Relaxed structures from a DFT study of Ta on Hf's site in HfO2 (P21/c)

They can include metastable forms and reference structures, such as a clean host or a free molecule. Learned potentials proposed many of the starting structures, and made any amorphous part.

A periodic cell (Hf47O96Ta, charge -2, atomic moments summing to 0.8 μB), relaxed in r2SCAN:
144
Lattice="-4.249 10.3634 -5.2171 -4.249 -10.3634 -5.2171 -6.8419 0 10.4537" pbc="T T T"
Ta -7.693 0.269 -8.876
O -8.664 -1.376 -7.715
O -6.852 -4.32 -7.024
O -6.899 0.863 -7.022
Hf -10.235 -0.226 -6.745
Hf -8.036 -2.82 -6.307
Hf -8.056 2.372 -6.32
O -6.327 -1.718 -6.019
O -6.316 3.456 -6.03
O -4.536 -9.079 -5.359
O -4.493 -3.925 -5.337
O -9.613 1.252 -5.289
O -4.495 1.253 -5.341
O -4.489 6.422 -5.339
O -9.115 -1.264 -5.091
O -7.288 -3.465 -4.407
O -7.287 1.716 -4.416
O -7.282 6.908 -4.41
Hf -5.52 -7.59 -4.116
Hf -10.687 -2.379 -4.128
Hf -5.574 -2.37 -4.135
Hf -5.575 2.799 -4.139
Hf -5.541 8.029 -4.134
Hf -8.451 -4.976 -3.688
Hf -3.351 -4.964 -3.697
Hf -8.469 0.22 -3.692
Hf -3.35 0.212 -3.696
Hf -8.454 5.408 -3.696
Hf -3.355 5.396 -3.694
O -6.738 -6.055 -3.407
O -11.851 -0.87 -3.409
O -6.747 -0.869 -3.41
O -6.743 4.309 -3.416
O -10.033 -3.853 -2.717
O -4.921 -3.838 -2.724
O -10.03 1.335 -2.708
O -4.918 1.329 -2.728
O -4.92 6.503 -2.731
O -5.105 -9.015 -2.622
O -4.425 -6.482 -2.484
O -9.544 -1.336 -2.483
O -4.432 -1.33 -2.492
O -9.54 3.846 -2.495
O -4.431 3.836 -2.492
O -7.725 -4.313 -1.795
O -2.604 -4.301 -1.805
O -12.818 0.862 -1.811
O -7.719 0.871 -1.799
O -2.603 0.868 -1.811
O -7.721 6.043 -1.798
Hf -6.005 -5.404 -1.526
Hf -11.116 -0.224 -1.51
Hf -6.002 -0.218 -1.519
Hf -5.995 4.96 -1.526
Hf -8.906 -2.812 -1.074
Hf -3.779 -2.804 -1.074
Hf -8.898 2.377 -1.076
Hf -3.764 2.366 -1.072
Hf -8.891 7.554 -1.075
O -7.182 -6.908 -0.798
O -12.283 -1.739 -0.804
O -7.184 -1.722 -0.8
O -2.083 -1.697 -0.792
O -7.173 3.457 -0.804
O -2.061 3.463 -0.8
O -7.189 8.625 -0.783
O -10.465 -3.934 -0.104
O -5.354 -3.924 -0.115
O -10.449 1.251 -0.113
O -5.356 1.257 -0.117
O -10.469 6.44 -0.109
O -5.355 6.431 -0.112
O -9.985 -6.44 0.129
O -4.874 -6.432 0.119
O -9.975 -1.259 0.128
O -4.874 -1.253 0.122
O -9.964 3.932 0.117
O -4.861 3.923 0.121
O -8.159 -8.633 0.819
O -13.272 -3.471 0.82
O -8.156 -3.461 0.815
O -13.233 1.746 0.794
O -8.151 1.722 0.814
O -3.035 1.704 0.807
O -8.158 6.894 0.819
Hf -6.433 -7.558 1.093
Hf -11.575 -2.352 1.102
Hf -6.436 -2.371 1.09
Hf -11.566 2.801 1.081
Hf -6.431 2.807 1.087
Hf -9.336 -4.965 1.54
Hf -9.341 0.223 1.535
Hf -4.214 0.219 1.542
Hf -9.334 5.392 1.537
O -7.606 -6.042 1.805
O -12.741 -0.853 1.802
O -7.618 -0.868 1.807
O -2.526 -0.89 1.833
O -12.716 4.333 1.813
O -7.61 4.307 1.811
O -10.899 -3.842 2.505
O -5.78 -3.849 2.492
O -10.907 1.343 2.509
O -5.807 1.336 2.499
O -10.901 6.518 2.503
O -10.405 -6.523 2.737
O -10.413 -1.332 2.736
O -5.316 -1.347 2.733
O -5.299 3.842 2.735
O -10.412 3.85 2.747
O -10.396 9.028 2.715
O -8.586 -4.308 3.425
O -3.516 0.832 3.449
O -8.591 0.866 3.425
O -8.587 6.037 3.426
Hf -11.975 -5.414 3.715
Hf -6.859 -5.398 3.697
Hf -12.01 -0.214 3.674
Hf -6.868 -0.219 3.697
Hf -11.988 4.96 3.71
Hf -6.871 4.962 3.702
Hf -9.771 -2.807 4.144
Hf -9.769 2.369 4.143
Hf -4.647 2.363 4.139
Hf -9.772 7.56 4.147
Hf -9.74 -8.016 4.169
O -8.025 -6.899 4.403
O -8.049 -1.718 4.421
O -8.042 3.452 4.425
O -6.221 1.254 5.112
O -10.821 -6.432 5.345
O -10.851 -1.257 5.346
O -5.736 -1.258 5.338
O -10.818 9.066 5.3
O -10.843 3.916 5.353
O -9.023 -3.452 6.034
O -9.017 1.716 6.035
Hf -7.301 -2.373 6.312
Hf -7.295 2.803 6.322
Hf -5.073 0.213 6.745
O -8.474 -0.874 7.04
O -8.474 4.303 7.037
O -6.636 1.323 7.718
Hf -7.711 -0.222 8.94

A periodic cell (Hf47O96Ta, atomic moments summing to 0.8 μB), relaxed in r2SCAN:
144
Lattice="-4.249 10.3634 -5.2171 -4.249 -10.3634 -5.2171 -6.8419 0 10.4537" pbc="T T T"
Ta -7.621 0.235 -8.893
O -8.669 -1.324 -7.698
O -6.86 -4.312 -7.018
O -6.904 0.842 -7.042
Hf -10.256 -0.216 -6.734
Hf -8.034 -2.807 -6.295
Hf -8.047 2.383 -6.295
O -6.319 -1.717 -6.014
O -6.315 3.449 -6.03
O -4.479 -9.11 -5.32
O -4.494 -3.926 -5.332
O -9.609 1.26 -5.32
O -4.502 1.25 -5.34
O -4.491 6.442 -5.335
O -9.123 -1.257 -5.091
O -7.293 -3.458 -4.403
O -7.291 1.717 -4.416
O -7.281 6.914 -4.402
Hf -5.575 -7.554 -4.127
Hf -10.692 -2.374 -4.122
Hf -5.575 -2.373 -4.125
Hf -5.575 2.806 -4.132
Hf -5.555 8.019 -4.124
Hf -8.469 -4.964 -3.686
Hf -3.357 -4.964 -3.692
Hf -8.47 0.217 -3.685
Hf -3.355 0.215 -3.692
Hf -8.461 5.408 -3.688
Hf -3.357 5.401 -3.693
O -6.749 -6.048 -3.41
O -11.863 -0.867 -3.404
O -6.748 -0.867 -3.407
O -6.747 4.315 -3.414
O -4.942 -9.028 -2.703
O -10.037 -3.847 -2.714
O -4.92 -3.845 -2.718
O -10.036 1.337 -2.713
O -4.921 1.335 -2.722
O -4.919 6.528 -2.721
O -4.443 -6.515 -2.487
O -9.553 -1.333 -2.481
O -4.435 -1.334 -2.484
O -9.552 3.85 -2.482
O -4.439 3.848 -2.488
O -7.727 -4.312 -1.792
O -2.61 -4.312 -1.799
O -12.839 0.869 -1.792
O -7.725 0.871 -1.795
O -2.607 0.87 -1.8
O -7.725 6.051 -1.795
Hf -6.01 -5.393 -1.517
Hf -11.122 -0.217 -1.51
Hf -6.007 -0.217 -1.516
Hf -6.005 4.966 -1.519
Hf -8.903 -2.806 -1.072
Hf -3.776 -2.804 -1.072
Hf -8.9 2.376 -1.075
Hf -3.785 2.374 -1.08
Hf -8.901 7.557 -1.074
O -7.182 -6.901 -0.797
O -12.288 -1.729 -0.797
O -7.182 -1.721 -0.796
O -2.053 -1.712 -0.794
O -7.181 3.461 -0.799
O -2.065 3.456 -0.801
O -7.185 8.64 -0.793
O -10.468 -3.927 -0.103
O -5.347 -3.921 -0.108
O -10.469 1.258 -0.104
O -5.354 1.258 -0.111
O -10.47 6.437 -0.105
O -5.356 6.438 -0.11
O -9.989 -6.438 0.131
O -4.87 -6.435 0.123
O -9.982 -1.255 0.131
O -4.869 -1.254 0.126
O -9.99 3.922 0.131
O -4.87 3.926 0.123
O -8.161 -8.637 0.82
O -13.267 -3.475 0.815
O -8.157 -3.459 0.819
O -13.286 1.699 0.817
O -8.159 1.723 0.817
O -3.042 1.723 0.813
O -8.161 6.903 0.818
Hf -6.441 -7.553 1.096
Hf -11.564 -2.37 1.098
Hf -6.44 -2.372 1.095
Hf -11.559 2.804 1.099
Hf -6.44 2.808 1.093
Hf -9.335 -4.963 1.537
Hf -9.335 0.218 1.535
Hf -4.219 0.219 1.537
Hf -9.333 5.397 1.536
O -7.616 -6.049 1.816
O -12.763 -0.888 1.823
O -7.618 -0.867 1.814
O -2.509 -0.87 1.821
O -12.734 4.305 1.821
O -7.614 4.312 1.812
O -10.902 -3.846 2.509
O -5.787 -3.846 2.501
O -10.915 1.331 2.506
O -5.792 1.336 2.503
O -10.903 6.513 2.506
O -10.419 -6.516 2.74
O -10.432 -1.331 2.741
O -5.309 -1.333 2.736
O -10.42 3.842 2.738
O -5.304 3.848 2.735
O -10.418 9.028 2.738
O -8.593 -4.315 3.432
O -8.598 0.867 3.428
O -3.483 0.869 3.429
O -8.59 6.046 3.426
Hf -11.986 -5.398 3.712
Hf -6.873 -5.399 3.705
Hf -11.989 -0.225 3.705
Hf -6.876 -0.216 3.706
Hf -11.984 4.964 3.712
Hf -6.873 4.964 3.706
Hf -9.767 -7.989 4.141
Hf -9.768 -2.809 4.15
Hf -9.771 2.372 4.148
Hf -4.653 2.375 4.145
Hf -9.764 7.555 4.148
O -8.05 -6.911 4.429
O -8.05 -1.723 4.426
O -8.05 3.457 4.425
O -6.223 1.256 5.115
O -5.739 -1.256 5.346
O -10.848 -6.438 5.355
O -10.85 -1.257 5.352
O -10.853 3.926 5.352
O -10.794 9.113 5.351
O -9.025 -3.46 6.042
O -9.03 1.722 6.039
Hf -7.305 -2.374 6.317
Hf -7.309 2.809 6.316
Hf -5.083 0.217 6.754
O -8.478 -0.869 7.042
O -8.482 4.31 7.041
O -6.656 1.336 7.729
Hf -7.729 -0.213 8.933

A periodic cell (Hf23O48Ta, charge -3), relaxed in r2SCAN:
72
Lattice="5.9776 -5.1817 -5.2301 5.9776 5.1817 -5.2301 3.3847 0 10.4407" pbc="T T T"
O 8.419 0.811 -7.001
Hf 10.204 -0.224 -6.772
Hf 7.304 -2.895 -6.271
Hf 7.287 2.381 -6.349
O 9.023 -1.731 -6.027
O 10.845 1.26 -5.314
O 6.349 3.81 -5.196
O 6.232 -1.226 -5.123
O 11.36 -1.244 -5.123
O 8.051 -3.419 -4.427
O 8.043 1.725 -4.432
Hf 9.72 -2.365 -4.183
Hf 9.73 2.846 -4.163
Ta 6.689 -4.909 -3.788
Hf 6.859 0.236 -3.733
Hf 11.989 0.23 -3.696
O 8.597 -0.829 -3.427
O 5.329 1.359 -2.759
O 10.41 1.36 -2.738
O 5.083 -3.839 -2.637
O 5.817 -1.3 -2.498
O 10.903 -1.31 -2.5
O 5.827 3.841 -2.523
O 7.537 -4.303 -1.882
O 2.579 0.903 -1.888
O 7.623 0.892 -1.821
O 12.739 0.912 -1.839
Hf 4.226 -0.214 -1.565
Hf 9.32 -0.205 -1.542
Hf 14.527 -0.188 -1.485
Hf 6.408 -2.819 -1.124
Hf 6.42 2.39 -1.125
O 3.077 -1.748 -0.853
O 8.144 -1.71 -0.824
O 8.139 3.496 -0.826
O 4.884 1.263 -0.148
O 9.962 1.273 -0.145
O 5.359 -1.243 0.108
O 10.451 -1.242 0.104
O 7.205 -3.484 0.765
O 7.191 1.726 0.775
O 12.256 1.732 0.798
Hf 8.901 -2.374 1.07
Hf 8.902 2.846 1.059
Hf 6.001 0.241 1.497
Hf 11.112 0.215 1.543
O 2.571 -0.831 1.746
O 7.692 -0.885 1.786
O 7.727 4.306 1.818
O 12.741 -0.908 1.856
O 9.581 -3.865 2.441
O 4.436 1.351 2.467
O 9.515 1.354 2.466
O 9.983 -1.354 2.715
O 4.893 -1.314 2.706
O 10.095 3.862 2.657
O 6.756 0.901 3.37
Hf 3.297 -0.185 3.613
Hf 8.47 -0.231 3.695
Hf 5.577 -2.8 4.138
Hf 5.594 2.392 4.125
O 7.245 -1.661 4.416
O 7.281 3.509 4.403
O 8.933 -3.758 5.025
O 9.103 1.246 5.077
O 3.991 1.278 5.053
O 4.475 -1.227 5.296
O 6.328 1.752 5.974
Hf 8.083 -2.403 6.316
Hf 8.095 2.938 6.259
Hf 5.184 0.237 6.699
O 6.891 -0.84 6.99

A periodic cell (Hf23O48Ta, charge +1), relaxed in HSE06:
72
Lattice="5.9776 -5.1817 -5.2301 5.9776 5.1817 -5.2301 3.3847 0 10.4407" pbc="T T T"
O 8.492 0.882 -7.043
Hf 10.186 -0.231 -6.752
Hf 7.292 -2.798 -6.33
Hf 7.316 2.37 -6.319
O 9.014 -1.737 -6.013
O 10.839 1.269 -5.369
O 6.217 -1.26 -5.114
O 11.323 -1.257 -5.121
O 6.262 3.994 -5.042
O 8.011 -3.53 -4.387
O 8.046 1.723 -4.424
Hf 9.757 2.802 -4.158
Hf 9.781 -2.375 -4.133
Hf 6.872 0.214 -3.701
Hf 11.99 0.218 -3.715
O 8.58 -0.893 -3.423
O 5.36 -3.888 -2.786
O 10.418 1.331 -2.751
O 5.307 1.35 -2.724
O 5.771 -1.343 -2.503
O 10.907 -1.341 -2.515
O 5.827 3.891 -2.512
O 7.58 -4.337 -1.875
O 2.494 0.877 -1.799
O 7.614 0.864 -1.816
O 12.732 0.877 -1.828
Hf 4.215 -0.205 -1.526
Hf 9.336 -0.216 -1.539
Hf 14.439 -0.209 -1.546
Hf 6.437 -2.79 -1.093
Hf 6.45 2.376 -1.092
O 3.046 -1.716 -0.803
O 8.162 -1.735 -0.823
O 8.162 3.465 -0.819
O 4.865 1.26 -0.112
O 9.986 1.258 -0.131
O 5.358 -1.259 0.11
O 10.469 -1.257 0.1
O 7.188 -3.473 0.771
O 7.179 1.725 0.794
O 12.3 1.715 0.782
Hf 8.898 -2.372 1.074
Hf 8.902 2.805 1.08
Ta 0.901 0.237 1.526
Hf 6.007 0.218 1.517
Hf 11.122 0.213 1.507
O 7.719 -0.875 1.801
O 12.839 -0.881 1.813
O 2.523 -0.836 1.775
O 7.728 4.313 1.802
O 9.545 -3.84 2.496
O 4.426 1.331 2.496
O 9.56 1.33 2.483
O 4.868 -1.33 2.711
O 10.039 -1.334 2.716
O 10.031 3.849 2.737
O 6.744 0.868 3.408
Hf 3.355 -0.209 3.705
Hf 8.467 -0.207 3.685
Hf 5.568 -2.805 4.127
Hf 5.584 2.378 4.138
O 7.296 -1.725 4.408
O 7.326 3.455 4.421
O 9.157 -3.95 5.137
O 4.003 1.254 5.102
O 9.127 1.274 5.099
O 4.491 -1.253 5.337
O 6.316 1.73 6.028
Hf 8.02 -2.361 6.293
Hf 8.037 2.808 6.311
Hf 5.14 0.219 6.749
O 6.856 -0.863 7.024

A periodic cell (Hf23O48Ta, net moment 1 μB), relaxed in HSE06:
72
Lattice="5.9776 -5.1817 -5.2301 5.9776 5.1817 -5.2301 3.3847 0 10.4407" pbc="T T T"
O 8.474 0.867 -7.035
Hf 10.198 -0.215 -6.758
Hf 7.305 -2.807 -6.319
Hf 7.304 2.381 -6.315
O 9.019 -1.731 -6.03
O 10.844 1.257 -5.342
O 6.218 -1.255 -5.113
O 11.325 -1.26 -5.115
O 6.275 3.94 -5.107
O 8.028 -3.49 -4.429
O 8.048 1.712 -4.43
Hf 9.755 -2.38 -4.148
Hf 9.752 2.813 -4.147
Hf 6.87 0.217 -3.707
Hf 11.983 0.214 -3.709
O 8.585 -0.879 -3.423
O 5.288 -3.855 -2.719
O 5.309 1.349 -2.734
O 10.418 1.334 -2.736
O 5.783 -1.334 -2.503
O 10.9 -1.337 -2.505
O 5.807 3.866 -2.5
O 7.569 -4.339 -1.846
O 2.502 0.869 -1.816
O 7.613 0.869 -1.814
O 12.735 0.877 -1.825
Hf 4.219 -0.211 -1.533
Hf 9.331 -0.216 -1.536
Hf 14.455 -0.21 -1.539
Hf 6.425 -2.8 -1.092
Hf 6.44 2.379 -1.093
O 3.059 -1.728 -0.814
O 8.161 -1.737 -0.823
O 8.158 3.466 -0.81
O 4.872 1.255 -0.121
O 9.985 1.257 -0.128
O 5.36 -1.257 0.111
O 10.465 -1.255 0.105
O 7.186 -3.471 0.783
O 7.18 1.723 0.796
O 12.295 1.721 0.79
Hf 8.896 -2.375 1.074
Hf 8.902 2.811 1.076
Ta 0.885 0.235 1.547
Hf 6.006 0.218 1.517
Hf 11.12 0.216 1.519
O 2.575 -0.882 1.8
O 7.72 -0.873 1.799
O 12.828 -0.876 1.808
O 7.725 4.31 1.807
O 9.554 -3.845 2.485
O 4.431 1.333 2.491
O 9.55 1.337 2.484
O 4.907 -1.332 2.72
O 10.031 -1.333 2.718
O 10.038 3.852 2.712
O 6.748 0.875 3.406
Hf 3.35 -0.218 3.681
Hf 8.468 -0.21 3.691
Hf 5.575 -2.807 4.132
Hf 5.582 2.379 4.138
O 7.298 -1.723 4.411
O 7.307 3.475 4.422
O 9.137 -3.934 5.118
O 4.006 1.256 5.095
O 9.119 1.266 5.096
O 4.491 -1.252 5.328
O 6.325 1.735 6.021
Hf 8.038 -2.377 6.301
Hf 8.056 2.839 6.303
Hf 5.151 0.223 6.734
O 6.865 -0.867 7.016

A periodic cell (Hf23O48Ta, charge -1, net moment 2 μB), relaxed in HSE06:
72
Lattice="5.9776 -5.1817 -5.2301 5.9776 5.1817 -5.2301 3.3847 0 10.4407" pbc="T T T"
O 8.455 0.843 -7.018
Hf 10.207 -0.212 -6.76
Hf 7.323 -2.837 -6.291
Hf 7.298 2.384 -6.318
O 9.027 -1.727 -6.041
O 10.848 1.253 -5.323
O 6.239 3.884 -5.166
O 6.226 -1.26 -5.111
O 11.341 -1.254 -5.118
O 8.054 -3.428 -4.432
O 8.037 1.729 -4.422
Hf 9.74 -2.381 -4.158
Hf 9.75 2.822 -4.143
Hf 6.871 0.216 -3.712
Hf 11.977 0.216 -3.701
O 8.604 -0.844 -3.425
O 5.207 -3.837 -2.67
O 5.311 1.334 -2.742
O 10.417 1.345 -2.727
O 5.805 -1.331 -2.502
O 10.901 -1.329 -2.496
O 5.786 3.824 -2.498
O 7.598 -4.297 -1.831
O 2.522 0.865 -1.828
O 7.614 0.872 -1.812
O 12.736 0.88 -1.824
Hf 4.227 -0.223 -1.539
Hf 9.33 -0.212 -1.532
Hf 14.464 -0.214 -1.539
Hf 6.431 -2.812 -1.095
Hf 6.432 2.376 -1.096
O 3.065 -1.741 -0.824
O 8.16 -1.721 -0.81
O 8.154 3.468 -0.813
O 4.88 1.251 -0.126
O 9.98 1.259 -0.125
O 5.361 -1.254 0.112
O 10.464 -1.255 0.113
O 7.189 -3.472 0.792
O 7.187 1.721 0.797
O 12.284 1.724 0.799
Hf 8.904 -2.381 1.08
Hf 8.904 2.815 1.07
Ta 0.836 0.224 1.547
Hf 6.009 0.22 1.518
Hf 11.12 0.212 1.53
O 2.602 -0.867 1.794
O 7.722 -0.878 1.801
O 12.817 -0.879 1.808
O 7.723 4.306 1.808
O 9.566 -3.862 2.48
O 4.445 1.339 2.488
O 9.544 1.339 2.484
O 4.922 -1.328 2.721
O 10.026 -1.347 2.725
O 10.049 3.848 2.691
O 6.757 0.878 3.404
Hf 3.337 -0.207 3.664
Hf 8.473 -0.225 3.697
Hf 5.578 -2.804 4.139
Hf 5.582 2.377 4.135
O 7.289 -1.715 4.417
O 7.28 3.489 4.419
O 9.075 -3.907 5.094
O 9.118 1.247 5.094
O 4.009 1.26 5.094
O 4.49 -1.25 5.321
O 6.331 1.729 6.011
Hf 8.064 -2.402 6.309
Hf 8.063 2.848 6.296
Hf 5.165 0.218 6.727
O 6.877 -0.872 7.012

A periodic cell (Hf23O48Ta, charge -2, net moment 1 μB), relaxed in HSE06:
72
Lattice="5.9776 -5.1817 -5.2301 5.9776 5.1817 -5.2301 3.3847 0 10.4407" pbc="T T T"
O 8.404 0.803 -6.984
Hf 10.218 -0.223 -6.751
Hf 7.332 -2.841 -6.296
Hf 7.294 2.383 -6.307
O 9.029 -1.745 -6.041
O 10.838 1.254 -5.288
O 6.233 3.911 -5.164
O 6.263 -1.251 -5.123
O 11.361 -1.254 -5.122
O 8.113 -3.467 -4.475
O 8.023 1.751 -4.4
Hf 9.744 -2.385 -4.171
Hf 4.757 -2.441 -4.111
Hf 9.737 2.839 -4.134
Hf 6.868 0.217 -3.708
Hf 11.975 0.232 -3.708
Ta 6.74 -4.843 -3.619
O 8.61 -0.842 -3.431
O 5.304 1.346 -2.739
O 10.416 1.355 -2.71
O 5.015 -3.832 -2.575
O 5.805 -1.267 -2.487
O 10.908 -1.322 -2.496
O 5.811 3.82 -2.517
O 7.571 -4.333 -1.787
O 2.516 0.858 -1.842
O 7.621 0.873 -1.811
O 12.743 0.882 -1.834
Hf 4.22 -0.228 -1.54
Hf 9.335 -0.215 -1.532
Hf 14.474 -0.218 -1.549
Hf 6.402 -2.809 -1.139
Hf 6.435 2.377 -1.107
O 3.054 -1.747 -0.818
O 8.161 -1.727 -0.828
O 8.164 3.455 -0.82
O 4.898 1.254 -0.136
O 9.984 1.255 -0.117
O 5.35 -1.25 0.113
O 10.465 -1.256 0.111
O 7.194 -3.472 0.781
O 7.193 1.717 0.794
O 12.304 1.691 0.794
Hf 8.898 -2.39 1.066
Hf 8.907 2.814 1.065
Hf 6.011 0.218 1.511
Hf 11.126 0.215 1.545
O 7.722 -0.877 1.794
O 12.808 -0.901 1.823
O 2.598 -0.821 1.784
O 7.723 4.302 1.798
O 9.574 -3.874 2.457
O 4.452 1.341 2.486
O 9.533 1.342 2.485
O 10.016 -1.361 2.714
O 4.929 -1.328 2.721
O 10.057 3.84 2.686
O 6.761 0.877 3.4
Hf 3.329 -0.208 3.647
Hf 8.479 -0.237 3.698
Hf 5.585 2.379 4.131
Hf 5.599 -2.806 4.156
O 7.305 -1.716 4.417
O 7.277 3.497 4.419
O 9.072 -3.908 5.049
O 9.111 1.249 5.097
O 4.017 1.258 5.081
O 4.495 -1.256 5.318
O 6.339 1.728 6.002
Hf 8.078 2.861 6.295
Hf 5.189 0.205 6.716
O 6.894 -0.878 7.013

A periodic cell (Hf23O48Ta, charge -3), relaxed in HSE06:
72
Lattice="5.9776 -5.1817 -5.2301 5.9776 5.1817 -5.2301 3.3847 0 10.4407" pbc="T T T"
O 8.358 0.794 -6.996
Hf 10.266 -0.155 -6.789
Hf 7.345 -2.822 -6.294
Hf 7.286 2.396 -6.32
O 9.061 -1.746 -6.064
O 10.776 1.269 -5.279
O 6.269 -1.234 -5.161
O 6.164 3.901 -5.201
O 11.369 -1.255 -5.126
O 8.078 -3.438 -4.439
O 8.007 1.779 -4.423
Hf 9.743 -2.374 -4.182
Hf 9.745 2.86 -4.173
Hf 6.864 0.23 -3.729
Hf 11.978 0.24 -3.743
O 8.611 -0.817 -3.464
Ta 6.763 -4.736 -3.345
O 5.298 1.375 -2.757
O 4.769 -3.689 -2.656
O 10.423 1.367 -2.73
O 5.838 3.848 -2.564
O 10.889 -1.32 -2.516
O 5.804 -1.235 -2.544
O 12.758 0.891 -1.859
O 7.941 -4.118 -1.835
O 2.518 0.874 -1.85
O 7.619 0.909 -1.845
Hf 4.237 -0.23 -1.556
Hf 9.316 -0.215 -1.546
Hf 14.489 -0.206 -1.547
Hf 6.391 -2.92 -1.272
Hf 6.436 2.406 -1.13
O 3.026 -1.72 -0.844
O 8.153 -1.681 -0.836
O 8.158 3.511 -0.828
O 4.9 1.277 -0.167
O 9.964 1.261 -0.146
O 10.475 -1.252 0.09
O 5.313 -1.218 0.076
O 7.203 -3.522 0.722
O 12.272 1.714 0.737
O 7.207 1.723 0.751
Hf 8.877 -2.392 1.004
Hf 8.908 2.831 1.042
Hf 6.03 0.216 1.457
Hf 11.127 0.221 1.521
O 7.735 -0.882 1.766
O 12.828 -0.872 1.778
O 2.624 -0.826 1.805
O 7.722 4.292 1.799
O 4.529 1.346 2.437
O 9.559 -3.861 2.459
O 9.518 1.354 2.452
O 10.026 -1.364 2.682
O 4.999 -1.331 2.68
O 10.057 3.854 2.666
O 6.786 0.88 3.373
Hf 3.424 -0.229 3.625
Hf 8.495 -0.229 3.659
Hf 5.593 -2.823 4.115
Hf 5.599 2.38 4.099
O 7.305 -1.71 4.372
O 7.255 3.508 4.383
O 9.127 -3.912 5.105
O 9.101 1.244 5.079
O 4.066 1.258 5.084
O 4.518 -1.256 5.302
O 6.353 1.73 5.981
Hf 8.1 -2.389 6.282
Hf 8.07 2.864 6.263
Hf 5.178 0.234 6.714
O 6.873 -0.857 6.987

A periodic cell (Hf23O48Ta, charge +1), relaxed in DD-RSH-CAM:
72
Lattice="5.9776 -5.1817 -5.2301 5.9776 5.1817 -5.2301 3.3847 0 10.4407" pbc="T T T"
O 8.498 0.89 -7.055
Hf 10.182 -0.229 -6.751
Hf 7.296 -2.796 -6.329
Hf 7.321 2.372 -6.319
O 9.007 -1.73 -6.001
O 10.849 1.271 -5.373
O 6.208 -1.261 -5.111
O 11.313 -1.259 -5.117
O 6.254 3.996 -5.034
O 8.015 -3.544 -4.397
O 8.052 1.713 -4.437
Hf 9.753 2.8 -4.159
Hf 9.776 -2.379 -4.133
Hf 6.877 0.212 -3.701
Hf 11.994 0.215 -3.715
O 8.574 -0.902 -3.411
O 5.372 -3.89 -2.792
O 10.428 1.33 -2.755
O 5.317 1.348 -2.727
O 5.762 -1.342 -2.501
O 10.896 -1.339 -2.512
O 5.819 3.894 -2.509
O 7.584 -4.329 -1.889
O 2.501 0.886 -1.811
O 7.62 0.874 -1.828
O 12.738 0.887 -1.84
Hf 4.211 -0.202 -1.527
Hf 9.332 -0.213 -1.54
Hf 14.436 -0.207 -1.547
Hf 6.441 -2.787 -1.092
Hf 6.454 2.378 -1.091
O 3.041 -1.706 -0.791
O 8.156 -1.725 -0.81
O 8.156 3.475 -0.807
O 4.875 1.261 -0.115
O 9.996 1.259 -0.135
O 5.348 -1.26 0.113
O 10.459 -1.259 0.103
O 7.194 -3.483 0.758
O 7.186 1.716 0.781
O 12.306 1.706 0.77
Hf 8.894 -2.375 1.074
Hf 8.899 2.803 1.079
Ta 0.904 0.237 1.527
Hf 6.011 0.216 1.517
Hf 11.126 0.211 1.508
O 7.713 -0.885 1.813
O 12.833 -0.891 1.826
O 2.512 -0.841 1.785
O 7.722 4.304 1.814
O 9.556 -3.842 2.493
O 4.436 1.329 2.493
O 9.57 1.329 2.48
O 4.856 -1.328 2.714
O 10.029 -1.333 2.721
O 10.021 3.851 2.741
O 6.75 0.878 3.395
Hf 3.35 -0.207 3.704
Hf 8.463 -0.204 3.684
Hf 5.571 -2.803 4.128
Hf 5.588 2.381 4.138
O 7.29 -1.715 4.42
O 7.322 3.465 4.434
O 9.167 -3.95 5.136
O 4.013 1.255 5.098
O 9.137 1.277 5.095
O 4.481 -1.254 5.339
O 6.322 1.72 6.016
Hf 8.016 -2.363 6.292
Hf 8.033 2.806 6.311
Hf 5.145 0.216 6.749
O 6.85 -0.872 7.036

A periodic cell (Hf23O48Ta, net moment 1 μB), relaxed in DD-RSH-CAM:
72
Lattice="5.9776 -5.1817 -5.2301 5.9776 5.1817 -5.2301 3.3847 0 10.4407" pbc="T T T"
O 8.481 0.878 -7.049
Hf 10.195 -0.21 -6.76
Hf 7.308 -2.806 -6.317
Hf 7.308 2.384 -6.314
O 9.013 -1.72 -6.019
O 10.855 1.258 -5.346
O 6.208 -1.256 -5.109
O 11.315 -1.26 -5.112
O 6.262 3.936 -5.104
O 8.033 -3.496 -4.44
O 8.054 1.702 -4.443
Hf 9.751 -2.383 -4.148
Hf 9.748 2.809 -4.147
Hf 6.874 0.215 -3.706
Hf 11.988 0.211 -3.708
O 8.579 -0.887 -3.411
O 5.302 -3.856 -2.723
O 5.319 1.347 -2.738
O 10.428 1.332 -2.739
O 5.774 -1.332 -2.499
O 10.89 -1.335 -2.502
O 5.796 3.868 -2.498
O 7.575 -4.328 -1.857
O 2.508 0.879 -1.828
O 7.619 0.879 -1.826
O 12.741 0.886 -1.836
Hf 4.215 -0.209 -1.533
Hf 9.326 -0.214 -1.537
Hf 14.451 -0.207 -1.539
Hf 6.429 -2.798 -1.09
Hf 6.444 2.383 -1.094
O 3.053 -1.719 -0.802
O 8.155 -1.726 -0.809
O 8.152 3.475 -0.797
O 4.882 1.257 -0.125
O 9.994 1.259 -0.131
O 5.35 -1.259 0.114
O 10.455 -1.257 0.108
O 7.192 -3.48 0.772
O 7.186 1.713 0.783
O 12.3 1.711 0.777
Hf 8.892 -2.378 1.073
Hf 8.897 2.809 1.076
Ta 0.893 0.233 1.546
Hf 6.01 0.215 1.518
Hf 11.124 0.213 1.519
O 2.569 -0.895 1.813
O 7.715 -0.883 1.811
O 12.824 -0.885 1.819
O 7.719 4.3 1.82
O 9.564 -3.846 2.482
O 4.44 1.33 2.487
O 9.56 1.336 2.481
O 4.897 -1.331 2.723
O 10.021 -1.332 2.722
O 10.028 3.853 2.715
O 6.753 0.884 3.394
Hf 3.344 -0.216 3.68
Hf 8.464 -0.208 3.69
Hf 5.579 -2.804 4.133
Hf 5.586 2.381 4.138
O 7.291 -1.713 4.423
O 7.301 3.484 4.434
O 9.145 -3.932 5.115
O 4.016 1.257 5.091
O 9.13 1.266 5.093
O 4.481 -1.254 5.332
O 6.331 1.725 6.009
Hf 8.033 -2.38 6.301
Hf 8.051 2.834 6.303
Hf 5.155 0.219 6.735
O 6.858 -0.876 7.028
